Computed properties of W3CrO12 (P4)

W3CrO12 was built from W3MoO12 (P4; itself made from WO3 by substitution) by replacing Mo by Cr.

The geometry is from PBEsol (VASP, 520 eV cutoff) under symmetry constraints. Values from the machine-learned potential PET-OMat-S follow a separate relaxation.

Computing times, on virtual CPUs of a shared server
Method | k-points | One run
PBEsol (VASP) | 5×5×4 | 3.8 min on 2 CPUs
PET-OMat-S | n/a | under 1 s on 1 CPU
One run is the wall time to compute the 16-atom cell from scratch, at fixed geometry with those k-points, plus any analysis of its bands, orbitals and charges, which differs between methods.

A machine-learned potential finds that this structure, once disturbed, distorts and gains at least 23 meV per atom. The properties listed below are for a state with no moment on Cr.

Tetragonal, P4 (No. 75), with a = 5.152 Å, c = 7.909 Å
O 4d (0.221, 0.264, 0.748), 4d (0.308, 0.190, 0.253), 1a (0, 0, 0.992), 1b (1/2, 1/2, 0.508), 1a (0, 0, 0.507), 1b (1/2, 1/2, 0.006)
Cr 1a (0, 0, 0.709)
W 1a (0, 0, 0.210), 1b (1/2, 1/2, 0.285), 1b (1/2, 1/2, 0.781)

Cr has 5 O at 1.60 to 1.80 Å.

At 0 K, PET-OMat-S finds it unstable, with imaginary vibration at the zone centre (down to 110i cm⁻¹).

Property | PBEsol | PET-OMat-S
Formation energy (eV/atom) | −2.003 | n/a
Volume per atom (Å³) | 13.12 | 13.77

It has no band gap in PBEsol. mBJ in the program VASP has no result, as it failed a test of convergence.